Relaxed structures: BN

One point defect at a time was put into strained BN: B vacancy; N vacancy; B-on-N antisite. The perfect cell has 32 atoms. Its lattice was held, and the atoms relaxed.

BN (Cmc21), under -3% of biaxial strain in the (10-10) plane, relaxed in PBEsol (VASP):
{"group": "Cmc2_1", "cell": {"a": 2.466, "b": 4.434, "c": 4.079}, "sites": [["B", "4a", 0, 0.3334, 0], ["N", "4a", 0, 0.3353, 0.625]]}

A neutral B vacancy in BN (Cmc21), under -3% of biaxial strain in the (10-10) plane, 32-atom cell, spin-polarized, relaxed in PBEsol (VASP):
31
Lattice="0 4.0791 -4.4341 0 4.0791 4.4341 4.9325 4.0791 0" pbc="T T T"
N 3.699 6.555 -3.701
B 2.467 6.141 -2.956
N 0.072 4.616 -2.884
N 0.004 2.553 -1.483
B 2.463 4.074 -1.474
N 0 6.631 -1.484
N 2.463 6.632 -1.483
B 2.474 8.157 -1.479
B 4.925 8.157 -1.479
N 3.699 4.624 -0.868
B 1.232 2.041 -0.737
N 1.241 4.592 -0.722
B 1.234 6.12 -0.737
B 3.699 6.107 -0.744
N 3.699 8.668 -0.723
B 3.699 10.224 -0.73
N 1.233 2.55 0.728
B 1.267 4.07 0.731
N 1.234 6.629 0.728
N 3.699 6.61 0.728
B 1.2 8.149 0.731
B 3.699 8.148 0.732
N 0.005 4.587 1.477
B 2.468 6.102 1.482
B 4.93 6.102 1.482
N 2.461 8.666 1.477
B 4.931 10.22 1.478
N 2.395 4.616 1.55
N 2.466 6.631 2.95
B 0.004 4.074 2.96
N 1.225 4.592 3.712

A neutral N vacancy in BN (Cmc21), under -3% of biaxial strain in the (10-10) plane, 32-atom cell, spin-polarized, relaxed in PBEsol (VASP):
31
Lattice="0 4.0791 -4.4341 0 4.0791 4.4341 4.9325 4.0791 0" pbc="T T T"
N 4.919 8.636 -2.962
B 2.564 6.117 -2.882
B 2.463 4.085 -1.492
N 0.011 6.634 -1.517
B 2.47 8.163 -1.471
B 4.928 8.163 -1.471
N 2.469 6.635 -1.442
N 4.93 6.635 -1.442
B 3.699 10.24 -0.832
B 1.253 2.042 -0.728
N 1.232 4.592 -0.736
N 3.699 4.579 -0.739
B 1.213 6.121 -0.728
B 3.699 6.12 -0.71
N 3.699 8.71 -0.722
N 1.306 2.548 0.736
B 3.699 4.017 0.692
B 1.239 4.076 0.735
N 1.161 6.627 0.736
N 3.699 6.63 0.735
B 1.227 8.155 0.735
B 3.699 8.168 0.737
B 0.022 2.028 1.461
N 2.479 4.557 1.472
B 2.445 6.107 1.461
N 2.475 8.678 1.485
N 4.924 8.678 1.485
B 4.835 10.196 1.552
B 0.003 4.085 2.942
N 2.455 6.634 2.917
N 1.234 4.592 3.699

A neutral B-on-N antisite in BN (Cmc21), under -3% of biaxial strain in the (10-10) plane, 32-atom cell, relaxed in PBEsol (VASP):
32
Lattice="0 4.0791 -4.4341 0 4.0791 4.4341 4.9325 4.0791 0" pbc="T T T"
B 3.699 6.693 -3.815
N 0.013 4.63 -2.945
B 2.474 6.036 -2.817
B 0.004 4.073 -1.492
B 2.473 4.069 -1.471
N 0.015 6.627 -1.532
B 2.463 8.152 -1.492
N 0.018 2.547 -1.443
N 2.448 6.626 -1.443
N 3.699 4.635 -0.759
N 3.699 8.632 -0.767
B 3.699 10.157 -0.834
B 1.273 2.031 -0.727
N 1.229 4.587 -0.727
B 1.193 6.11 -0.727
B 3.699 6.132 -0.725
N 1.343 2.559 0.726
B 1.26 4.084 0.736
B 3.699 4.171 0.716
N 1.123 6.638 0.726
N 3.699 6.64 0.726
B 1.206 8.163 0.736
B 3.699 8.16 0.714
B 0.029 2.053 1.479
N 0.008 4.558 1.499
N 2.453 4.63 1.489
B 2.438 6.132 1.479
N 2.458 8.637 1.499
B 4.925 10.115 1.617
N 2.452 6.627 2.902
B 4.926 8.148 2.964
N 1.237 4.587 3.707
